Relaxed structures: In3Al3N5P

One point defect at a time was put into In3Al3N5P: N vacancy (site 1 of 5); Al vacancy (site 2 of 3). The perfect cell has 36 atoms. Its lattice was held, and the atoms relaxed.

In3Al3N5P (Cm), relaxed in r2SCAN:
{"group": "Cm", "cell": {"a": 12.845, "b": 3.408, "c": 8.214, "beta": 107.47}, "sites": [["Al", "2a", 0.095, 0.5, 0.7411], ["Al", "2a", 0.2821, 0, 0.0506], ["Al", "2a", 0.4538, 0.5, 0.3868], ["In", "2a", 0.0545, 0.5, 0.1162], ["In", "2a", 0.2327, 0, 0.4018], ["In", "2a", 0.3954, 0.5, 0.7921], ["N", "2a", 0.0181, 0, 0.6557], ["N", "2a", 0.0596, 0, 0.2686], ["N", "2a", 0.1881, 0.5, 0.9851], ["N", "2a", 0.3678, 0, 0.2999], ["N", "2a", 0.394, 0, 0.9467], ["P", "2a", 0.2189, 0.5, 0.5953]]}

In3Al3N5P (Cm), relaxed in PBEsol:
{"group": "Cm", "cell": {"a": 12.831, "b": 3.394, "c": 8.215, "beta": 107.57}, "sites": [["Al", "2a", 0.0939, 0.5, 0.7426], ["Al", "2a", 0.2818, 0, 0.0505], ["Al", "2a", 0.4545, 0.5, 0.3879], ["In", "2a", 0.055, 0.5, 0.1158], ["In", "2a", 0.2335, 0, 0.4009], ["In", "2a", 0.3948, 0.5, 0.7913], ["N", "2a", 0.0175, 0, 0.6554], ["N", "2a", 0.0605, 0, 0.2689], ["N", "2a", 0.1882, 0.5, 0.9853], ["N", "2a", 0.3686, 0, 0.3], ["N", "2a", 0.3943, 0, 0.9464], ["P", "2a", 0.2175, 0.5, 0.5949]]}

A neutral N vacancy (site 1 of 5) in In3Al3N5P (Cm), 36-atom cell, spin-polarized, relaxed in r2SCAN:
35
Lattice="6.4209 -5.1116 -0.1407 6.4209 5.1116 -0.1407 -2.2934 0 7.8874" pbc="T T T"
Al 9.935 -1.704 0.2
Al 9.937 1.714 0.155
Al 3.516 -0.01 0.296
In 6.868 -3.491 0.736
In 6.868 0.083 0.736
In 6.848 3.408 0.731
N 6.573 -1.704 1.833
N 6.552 1.745 2
N 0.131 -0.042 2.14
N 3.991 -3.408 2.242
N 3.991 0 2.242
N 3.989 3.408 2.278
Al 4.845 -1.704 2.416
Al 11.343 -0.023 2.796
In 8.428 -1.704 2.935
Al 4.922 1.727 2.937
In 8.437 1.749 3.039
In 2.016 -0.045 3.18
P 7.729 -0.043 4.495
P 1.308 1.746 4.636
P 1.714 -1.704 4.863
N 5.121 1.811 5.009
N -1.3 -0.107 5.15
Al 6.006 3.408 5.662
Al 5.92 -3.657 5.834
Al 5.92 0.25 5.834
In 9.61 0.01 5.972
In 3.787 -1.704 6.11
In 3.189 1.694 6.113
N 2.897 -3.389 7.346
N 2.897 -0.018 7.346
N 2.866 3.408 7.348
N 6.623 0.071 7.648
N 0.152 -1.704 7.721
N 0.202 1.633 7.789

A neutral N vacancy (site 1 of 5) in In3Al3N5P (Cm), 36-atom cell, spin-polarized, relaxed in PBEsol:
35
Lattice="6.4136 -5.0912 -0.1474 6.4136 5.0912 -0.1474 -2.299 0 7.8867" pbc="T T T"
Al 9.927 1.713 0.143
Al 9.917 -1.697 0.186
Al 3.513 -0.016 0.29
In 6.867 -3.477 0.731
In 6.867 0.083 0.731
In 6.843 3.394 0.717
N 6.575 -1.697 1.832
N 6.552 1.741 1.993
N 0.138 -0.044 2.14
N 3.991 -3.402 2.238
N 3.991 0.008 2.238
N 3.995 3.394 2.271
Al 4.852 -1.697 2.461
Al 11.328 -0.018 2.787
In 8.437 -1.697 2.919
Al 4.915 1.715 2.934
In 8.435 1.746 3.026
In 2.021 -0.049 3.173
P 7.693 -0.044 4.473
P 1.28 1.741 4.621
P 1.697 -1.697 4.869
N 5.096 1.793 4.999
N -1.318 -0.096 5.147
Al 5.976 3.394 5.66
Al 5.897 -3.631 5.832
Al 5.897 0.237 5.832
In 9.578 0.006 5.947
In 3.768 -1.697 6.11
In 3.164 1.691 6.094
N 2.897 -3.375 7.33
N 2.897 -0.019 7.33
N 2.857 3.394 7.336
N 6.608 0.064 7.638
N 0.144 -1.697 7.718
N 0.194 1.633 7.785

A neutral Al vacancy (site 2 of 3) in In3Al3N5P (Cm), 36-atom cell, relaxed in r2SCAN:
35
Lattice="6.4209 -5.1116 -0.1407 6.4209 5.1116 -0.1407 -2.2934 0 7.8874" pbc="T T T"
Al 9.869 -1.808 0.218
Al 3.572 0 0.181
Al 9.869 1.808 0.218
In 6.816 -3.361 0.696
In 6.816 3.361 0.696
In 6.91 0 0.841
N 0.381 0 1.882
N 6.664 -1.74 2.033
N 6.664 1.74 2.033
N 3.834 -2.953 2.159
N 4.289 0 2.239
N 3.834 2.953 2.159
In 2.286 0 2.581
Al 4.985 -1.697 2.909
Al 4.985 1.697 2.909
In 8.533 -1.862 3.056
In 8.533 1.862 3.056
P 7.862 0 4.465
P 1.318 -1.128 4.628
P 1.318 1.128 4.628
N 5.179 -1.722 5.049
N 5.179 1.722 5.049
Al 5.936 0 5.741
Al 5.864 -3.443 5.776
N -1.332 0 5.767
Al 5.864 3.443 5.776
In 3.229 -1.69 6.064
In 9.566 0 6.141
In 3.229 1.69 6.064
N 2.8 -3.317 7.336
N 3.007 0 7.342
N 2.8 3.317 7.336
N 6.575 0 7.604
N 0.186 -1.713 7.682
N 0.186 1.713 7.682

A neutral Al vacancy (site 2 of 3) in In3Al3N5P (Cm), 36-atom cell, relaxed in PBEsol:
35
Lattice="6.4136 -5.0912 -0.1474 6.4136 5.0912 -0.1474 -2.299 0 7.8867" pbc="T T T"
Al 9.854 -1.788 0.208
Al 3.57 0 0.173
Al 9.854 1.788 0.208
In 6.815 -3.364 0.688
In 6.815 3.364 0.688
In 6.908 0 0.837
N 0.383 0 1.933
N 6.669 -1.74 2.023
N 6.669 1.74 2.023
N 3.84 -2.955 2.158
N 4.304 0 2.221
N 3.84 2.955 2.158
In 2.308 0 2.587
Al 4.99 -1.696 2.914
Al 4.99 1.696 2.914
In 8.532 -1.865 3.051
In 8.532 1.865 3.051
P 7.815 0 4.436
P 1.289 -1.127 4.617
P 1.289 1.127 4.617
N 5.159 -1.713 5.037
N 5.159 1.713 5.037
N -1.348 0 5.748
Al 5.902 0 5.742
Al 5.835 -3.423 5.774
Al 5.835 3.423 5.774
In 3.204 -1.687 6.048
In 3.204 1.687 6.048
In 9.535 0 6.101
N 2.795 -3.31 7.33
N 3.009 0 7.329
N 2.795 3.31 7.33
N 6.562 0 7.598
N 0.178 -1.705 7.684
N 0.178 1.705 7.684
